Relaxed structures: IrCoGeSi

A uniaxial stress strained IrCoGeSi along [001]. Positive strain is tensile. Indices refer to the conventional cell of the ordered crystal (P21). The atoms and the rest of the lattice relaxed, so that the only stress is the imposed one.

IrCoGeSi (P21), -2% uniaxial strain along [001], relaxed in r2SCAN (our DFT code):
{"group": "P2_1", "cell": {"a": 4.615, "b": 4.762, "c": 4.662, "beta": 90.88}, "sites": [["Co", "2a", 0.1034, 0.6386, 0.1333], ["Ge", "2a", 0.3942, 0.3374, 0.8535], ["Ir", "2a", 0.3741, 0.863, 0.6317], ["Si", "2a", 0.0896, 0.161, 0.3216]]}

IrCoGeSi (P21), -2% uniaxial strain along [001], relaxed in PBEsol (VASP):
{"group": "P2_1", "cell": {"a": 4.608, "b": 4.741, "c": 4.636, "beta": 90.58}, "sites": [["Co", "2a", 0.1441, 0.3541, 0.0956], ["Ge", "2a", 0.1461, 0.1602, 0.6079], ["Ir", "2a", 0.362, 0.643, 0.6191], ["Si", "2a", 0.3262, 0.8427, 0.0876]]}

IrCoGeSi (P21), -1% uniaxial strain along [001], relaxed in r2SCAN (our DFT code):
{"group": "P2_1", "cell": {"a": 4.602, "b": 4.747, "c": 4.709, "beta": 91.07}, "sites": [["Co", "2a", 0.1072, 0.6371, 0.1296], ["Ge", "2a", 0.3953, 0.3372, 0.852], ["Ir", "2a", 0.3717, 0.864, 0.6306], ["Si", "2a", 0.092, 0.1618, 0.3184]]}

IrCoGeSi (P21), -1% uniaxial strain along [001], relaxed in PBEsol (VASP):
{"group": "P2_1", "cell": {"a": 4.614, "b": 4.726, "c": 4.655, "beta": 90.76}, "sites": [["Co", "2a", 0.0982, 0.6461, 0.1421], ["Ge", "2a", 0.3928, 0.3396, 0.8529], ["Ir", "2a", 0.3802, 0.857, 0.638], ["Si", "2a", 0.0896, 0.1573, 0.3236]]}

IrCoGeSi (P21), +1% uniaxial strain along [001], relaxed in r2SCAN (our DFT code):
{"group": "P2_1", "cell": {"a": 4.582, "b": 4.699, "c": 4.805, "beta": 91.42}, "sites": [["Co", "2a", 0.1124, 0.6369, 0.1252], ["Ge", "2a", 0.3956, 0.3378, 0.8485], ["Ir", "2a", 0.3685, 0.8639, 0.6303], ["Si", "2a", 0.0965, 0.1615, 0.3127]]}

IrCoGeSi (P21), +1% uniaxial strain along [001], relaxed in PBEsol (VASP):
{"group": "P2_1", "cell": {"a": 4.582, "b": 4.687, "c": 4.749, "beta": 91.14}, "sites": [["Co", "2a", 0.1035, 0.6464, 0.1378], ["Ge", "2a", 0.3935, 0.3396, 0.8506], ["Ir", "2a", 0.3779, 0.8568, 0.6377], ["Si", "2a", 0.0938, 0.1572, 0.3181]]}

IrCoGeSi (P21), +2% uniaxial strain along [001], relaxed in r2SCAN (our DFT code):
{"group": "P2_1", "cell": {"a": 4.573, "b": 4.673, "c": 4.852, "beta": 91.58}, "sites": [["Co", "2a", 0.1143, 0.6376, 0.1239], ["Ge", "2a", 0.3951, 0.3382, 0.8468], ["Ir", "2a", 0.3674, 0.8632, 0.6306], ["Si", "2a", 0.0987, 0.161, 0.3102]]}

IrCoGeSi (P21), +2% uniaxial strain along [001], relaxed in PBEsol (VASP):
{"group": "P2_1", "cell": {"a": 4.57, "b": 4.668, "c": 4.796, "beta": 91.35}, "sites": [["Co", "2a", 0.1063, 0.646, 0.1352], ["Ge", "2a", 0.3935, 0.3396, 0.8494], ["Ir", "2a", 0.3762, 0.857, 0.6372], ["Si", "2a", 0.096, 0.1574, 0.3153]]}

IrCoGeSi (P21), +2% uniaxial strain along [001], other dimensions held, relaxed in r2SCAN (our DFT code):
{"group": "P2_1", "cell": {"a": 4.592, "b": 4.724, "c": 4.852, "beta": 91.26}, "sites": [["Co", "2a", 0.1177, 0.6304, 0.1175], ["Ge", "2a", 0.3981, 0.3356, 0.847], ["Ir", "2a", 0.3636, 0.8689, 0.6252], ["Si", "2a", 0.0972, 0.165, 0.3117]]}

IrCoGeSi (P21), +2% uniaxial strain along [001], other dimensions held, relaxed in PBEsol (VASP):
{"group": "P2_1", "cell": {"a": 4.597, "b": 4.708, "c": 4.796, "beta": 90.98}, "sites": [["Co", "2a", 0.1081, 0.6423, 0.1314], ["Ge", "2a", 0.3946, 0.3383, 0.8497], ["Ir", "2a", 0.3735, 0.86, 0.6341], ["Si", "2a", 0.0954, 0.1593, 0.3162]]}
